Relaxed structures: ZrTaCoSi2

Biaxial strain was applied to ZrTaCoSi2 in the (001) plane. Positive strain is tensile. The atoms and the rest of the lattice relaxed, so that the only stress is the imposed one.

ZrTaCoSi2 (I-4m2), -1% biaxial strain in the (001) plane, spin-polarized, relaxed in PBE (GPAW):
{"group": "I-4m2", "cell": {"a": 3.773, "c": 11.127}, "sites": [["Co", "2c", 0, 0.5, 0.25], ["Si", "4e", 0, 0, 0.3957], ["Ta", "2d", 0, 0.5, 0.75], ["Zr", "2a", 0, 0, 0]]}

ZrTaCoSi2 (I-4m2), -2% biaxial strain in the (001) plane, spin-polarized, relaxed in PBE (GPAW):
{"group": "I-4m2", "cell": {"a": 3.735, "c": 11.226}, "sites": [["Co", "2c", 0, 0.5, 0.25], ["Si", "4e", 0, 0, 0.3964], ["Ta", "2d", 0, 0.5, 0.75], ["Zr", "2a", 0, 0, 0]]}

ZrTaCoSi2 (I-4m2), -3% biaxial strain in the (001) plane, spin-polarized, relaxed in PBE (GPAW):
{"group": "I-4m2", "cell": {"a": 3.697, "c": 11.332}, "sites": [["Co", "2c", 0, 0.5, 0.25], ["Si", "4e", 0, 0, 0.3972], ["Ta", "2d", 0, 0.5, 0.75], ["Zr", "2a", 0, 0, 0]]}

ZrTaCoSi2 (I-4m2), -3% biaxial strain in the (001) plane, other dimensions held, spin-polarized, relaxed in PBE (GPAW):
{"group": "I-4m2", "cell": {"a": 3.697, "c": 11.031}, "sites": [["Co", "2c", 0, 0.5, 0.25], ["Si", "4e", 0, 0, 0.3967], ["Ta", "2d", 0, 0.5, 0.75], ["Zr", "2a", 0, 0, 0]]}
